Crystal record: RuCo3Ge3Si (R3)

The starting structure is that of CoGe (P2_13), with 1/4 of the Co replaced by Ru and 1/4 of the Ge replaced by Si in one ordered arrangement.

Method
The geometry is from PBEsol (our DFT code, 420 eV cutoff) under symmetry constraints. Single-point runs followed with the hybrid HSE06 (our DFT code) and MGGAC (VASP). Values from the machine-learned potential PET-OMat-S follow a separate relaxation.

Computing times, on virtual CPUs of a shared AMD EPYC server
Method | k-points | One run
PBEsol (our DFT code) | 9×9×9 | 2.7 min on 1 CPU
MGGAC (VASP) | 9×9×9 | not given
r2SCAN (GPAW) | 9×9×9 | not given
HSE06 (our DFT code) | 7×7×7 | 94 s on 8 CPUs
PET-OMat-S | n/a | under 1 s on 1 CPU
One run is the wall time to compute the 8-atom cell from scratch, at fixed geometry with those k-points, plus any analysis of its bands, orbitals and charges, which differs between methods.

HSE06 tends to make a metal's bands too wide and its moments too large, so a GGA is often nearer to measurement. MGGAC is a meta-GGA whose exchange comes from a model hole and depends on the kinetic energy density alone. The density of states is a broadened average over interpolated bands, and can be 20% or more from the value at the Fermi level itself. The spins were started parallel, and another order may lie lower.

Structure
The crystal is trigonal (R3). Its primitive cell in fractional coordinates:
a, b, c = 4.611, 4.611, 4.611 Å; α, β, γ = 90.32°, 90.32°, 90.32°
Si 0.1666 0.1666 0.1666
Co 0.144 0.6273 0.3582
Co 0.3582 0.144 0.6273
Co 0.6273 0.3582 0.144
Ge 0.8381 0.3442 0.6534
Ge 0.6534 0.8381 0.3442
Ge 0.3442 0.6534 0.8381
Ru 0.8681 0.8681 0.8681

Properties
Property | Method and value
Formation energy (eV/atom) | PBEsol gives −0.361, PET-OMat-S gives −0.283
Spin moment per atom (μB) | PBEsol gives 0.11, HSE06 gives 0.38, MGGAC gives 0.38
Volume per atom (Å³) | PBEsol gives 12.25, PET-OMat-S gives 12.71
Bulk modulus (GPa) | PET-OMat-S gives 159
Density of states at E_F (states/eV per atom) | PBEsol gives 0.63, HSE06 gives 0.13, MGGAC gives 0.17

It has no band gap in PBEsol, and the states at the Fermi level are mainly Co d. It has none in HSE06 either.

Stability
At 0 K, PET-OMat-S finds no imaginary vibration in a supercell of 64 atoms.